Relaxed structures: PuSi

In PuSi, every Si atom was replaced by Ga, Ge or Pb. Each began in the structure of PuSi, and the atoms and the lattice relaxed within its symmetry.

PuSi (Pnma), spin-polarized, relaxed in PBEsol:
{"group": "Pnma", "cell": {"a": 7.812, "b": 3.81, "c": 5.622}, "sites": [["Pu", "4c", 0.1776, 0.25, 0.107], ["Si", "4c", 0.0329, 0.25, 0.6219]]}

PuSi (Pnma), spin-polarized, relaxed in r2SCAN:
{"group": "Pnma", "cell": {"a": 8.054, "b": 3.841, "c": 5.796}, "sites": [["Pu", "4c", 0.1774, 0.25, 0.1058], ["Si", "4c", 0.0316, 0.25, 0.6184]]}

PuSi (Pnma), spin-polarized, relaxed in HSE06:
{"group": "Pnma", "cell": {"a": 8.069, "b": 3.844, "c": 5.833}, "sites": [["Pu", "4c", 0.1779, 0.25, 0.1073], ["Si", "4c", 0.0315, 0.25, 0.6199]]}

PuGa (Cmmm), spin-polarized, relaxed in PBEsol:
{"group": "Cmmm", "cell": {"a": 4.228, "b": 4.245, "c": 4.445}, "sites": [["Ga", "2b", 0, 0.5, 0], ["Pu", "2d", 0, 0, 0.5]]}

PuGa (Cmmm), spin-polarized, relaxed in LDA:
{"group": "Cmmm", "cell": {"a": 4.082, "b": 4.089, "c": 4.461}, "sites": [["Ga", "2b", 0, 0.5, 0], ["Pu", "2d", 0, 0, 0.5]]}

PuGe (Pnma), spin-polarized, relaxed in LDA:
{"group": "Pnma", "cell": {"a": 8.438, "b": 3.993, "c": 4.981}, "sites": [["Ge", "4c", 0.0179, 0.25, 0.6719], ["Pu", "4c", 0.2134, 0.25, 0.1478]]}

PuPb (Cmmm), spin-polarized, relaxed in LDA:
{"group": "Cmmm", "cell": {"a": 4.707, "b": 4.723, "c": 4.59}, "sites": [["Pb", "2b", 0, 0.5, 0], ["Pu", "2d", 0, 0, 0.5]]}

PuPb (Cmmm), spin-polarized, relaxed in r2SCAN:
{"group": "Cmmm", "cell": {"a": 4.859, "b": 4.87, "c": 4.769}, "sites": [["Pb", "2b", 0, 0.5, 0], ["Pu", "2d", 0, 0, 0.5]]}

PuPb (Cmmm), spin-polarized, relaxed in HSE06:
{"group": "Cmmm", "cell": {"a": 4.98, "b": 5.04, "c": 4.614}, "sites": [["Pb", "2b", 0, 0.5, 0], ["Pu", "2d", 0, 0, 0.5]]}
